Crystal record: AgCu3Ni2Sn2 (Pmm2)

The starting structure is that of Cu3Sn (Fm-3m), with 1/6 of the Cu replaced by Ag and 1/3 of the Cu replaced by Ni in one ordered arrangement.

VASP relaxed the cell in r2SCAN, with PBE PAW potentials (Ni, Cu, Ag, Sn_d), a 500 eV cutoff, Gaussian smearing of 0.1 eV. A copy was also relaxed with PBEsol (VASP) and the machine-learned potential PET-OMat-S.

Computing times, on virtual CPUs of a shared Intel Xeon server
Method | k-points | One run
r2SCAN (VASP) | 10×10×5 | not given
r2SCAN (GPAW) | 10×10×5 | 6.6 min on 8 CPUs
PBEsol (VASP) | 10×10×5 | not given
LAK (VASP) | 10×10×5 | not given
PET-OMat-S | n/a | under 1 s on 1 CPU
One run is the wall time to compute the 8-atom cell from scratch, at fixed geometry with those k-points, plus any analysis of its bands, orbitals and charges, which differs between methods.

The properties listed below are for a state with no moment on Ni. The density of states is a broadened average over interpolated bands, and can be 20% or more from the value at the Fermi level itself. The k-mesh alone can make changes of about 3% in the density of states, so its trend here is hardly resolved.

The crystal is orthorhombic, Pmm2 (No. 25), with a = 4.011 Å, b = 4.025 Å, c = 7.083 Å. Its sites are Ni 1a (0, 0, 0.497), 1b (0, 1/2, 0.261); Cu 1b (0, 1/2, 0.738), 1c (1/2, 0, 0.738), 1c (1/2, 0, 0.262); Ag 1d (1/2, 1/2, 0.999); Sn 1a (0, 0, 0.011), 1d (1/2, 1/2, 0.494).

Formation energy (eV/atom): r2SCAN gives 0.054, PBEsol gives −0.019, PET-OMat-S gives 0.009
Volume per atom (Å³): r2SCAN gives 14.29, PBEsol gives 14.05, PET-OMat-S gives 14.68
Bulk modulus (GPa): PET-OMat-S gives 116
Density of states at E_F (states/eV per atom): r2SCAN gives 0.42, PBEsol gives 0.45

It has no band gap in r2SCAN.

At 0 K, PET-OMat-S finds no imaginary vibration in a supercell of 32 atoms. In r2SCAN it is unstable against its elements.